Relaxed structures: Pd2BiSb

In Pd2BiSb, every Sb atom was replaced by P, As or Sn. Each began in the structure of Pd2BiSb, and the atoms and the lattice relaxed within its symmetry.

Pd2BiSb (P-6m2), relaxed in PBE:
{"group": "P-6m2", "cell": {"a": 4.223, "c": 5.75}, "sites": [["Bi", "1d", "1/3", "2/3", 0.5], ["Pd", "2i", "2/3", "1/3", 0.2429], ["Sb", "1a", 0, 0, 0]]}

Pd2BiAs (P-6m2), held on the lattice of Pd2BiSb, relaxed in PBE:
{"group": "P-6m2", "cell": {"a": 4.223, "c": 5.75}, "sites": [["As", "1a", 0, 0, 0], ["Bi", "1d", "1/3", "2/3", 0.5], ["Pd", "2i", "2/3", "1/3", 0.2367]]}
